Crystal record: SrPtWO6 (P312)

The starting structure is a calculated one from the Alexandria database (agm005092691).

Our DFT code relaxed the cell in HSE06, with our DFT code's soft PAW datasets, plane waves to 420 eV, Gaussian smearing of 0.02 eV. A copy was also relaxed with r2SCAN (our DFT code) and the machine-learned potential PET-OMAD-S.

Computing times, on virtual CPUs of a shared AMD EPYC server
Method | k-points | One run
HSE06 (our DFT code) | 6×6×5 | 1.8 min on 2 CPUs
HSE06 (VASP) | 3×3×3 | not given
r2SCAN (our DFT code) | 6×6×5 | 47 s on 1 CPU
SCAN+rVV10 (VASP) | 6×6×5 | not given
r2SCAN (our DFT code, second run) | 6×6×5 | 31 s on 1 CPU
PET-OMAD-S | n/a | under 1 s on 1 CPU
One run is the wall time to compute the 9-atom cell from scratch, at fixed geometry with those k-points, plus any analysis of its bands, orbitals and charges, which differs between methods. Semilocal runs correct the energies, forces and stresses of HSE06 (VASP) for a coarse k-mesh, and a single run's time leaves them out.

Spin-orbit coupling is left out of the properties listed below, though the crystal holds Pt and W.

The crystal is trigonal (P312). Its primitive cell in JSON:
{"lattice_angstrom": [[5.2291, 0.0, 0.0], [-2.6145, 4.5285, 0.0], [0.0, 0.0, 5.3508]], "species": ["O", "O", "O", "O", "O", "O", "Sr", "W", "Pt"], "fractional": [[0.381, 0.0124, 0.3009], [0.9876, 0.3686, 0.3009], [0.6314, 0.619, 0.3009], [0.9876, 0.619, 0.6991], [0.6314, 0.0124, 0.6991], [0.381, 0.3686, 0.6991], [0.0, 0.0, 0.0], [0.6667, 0.3333, 0.5], [0.3333, 0.6667, 0.5]]}

Sr has 6 O at 2.54 Å; Pt has 6 O at 2.00 Å; W has 6 O at 1.92 Å.

Property | Method and value
Band gap (eV) | HSE06 gives 3.47, r2SCAN gives 2.22
Formation energy (eV/atom) | HSE06 gives −1.864, r2SCAN gives −2.022
Volume per atom (Å³) | HSE06 gives 14.08, r2SCAN gives 14.13, PET-OMAD-S gives 14.00
Bulk modulus (GPa) | PET-OMAD-S gives 103
Harmonic-mean hole mass (m_e) | r2SCAN gives 1.57

In HSE06 the gap is indirect; the valence edge is mainly O p and Pt d.

At 0 K, PBEsol in our DFT code finds no imaginary vibration at the zone centre.